Relaxed structures: SnSiGe2

The Si and Ge atoms of SnSiGe2 were arranged in different patterns on the sites that they share. All patterns used one cell of 12 atoms with 9 of these sites, and the atoms and the lattice relaxed.

SnSiGe2 (P3m1), P3m1 order with 100% unlike pairs, relaxed in PBEsol (Quantum ESPRESSO):
{"group": "P3m1", "cell": {"a": 4.1, "c": 6.798}, "sites": [["Ge", "1b", "1/3", "2/3", 0.0812], ["Ge", "1c", "2/3", "1/3", 0.5416], ["Si", "1b", "1/3", "2/3", 0.4348], ["Sn", "1c", "2/3", "1/3", 0.9315]]}

SnSiGe2 (P3m1), P3m1 order with 75% unlike pairs, relaxed in PBEsol (Quantum ESPRESSO):
{"group": "P3m1", "cell": {"a": 4.103, "c": 6.806}, "sites": [["Ge", "1c", "2/3", "1/3", 0.561], ["Ge", "1c", "2/3", "1/3", 0.9232], ["Si", "1b", "1/3", "2/3", 0.4546], ["Sn", "1b", "1/3", "2/3", 0.0721]]}

SnSiGe2 (P3m1), P3m1 order with 25% unlike pairs, relaxed in PBEsol (Quantum ESPRESSO):
{"group": "P3m1", "cell": {"a": 4.117, "c": 6.792}, "sites": [["Ge", "1b", "1/3", "2/3", 0.4305], ["Ge", "1c", "2/3", "1/3", 0.5467], ["Si", "1b", "1/3", "2/3", 0.0749], ["Sn", "1c", "2/3", "1/3", 0.9371]]}
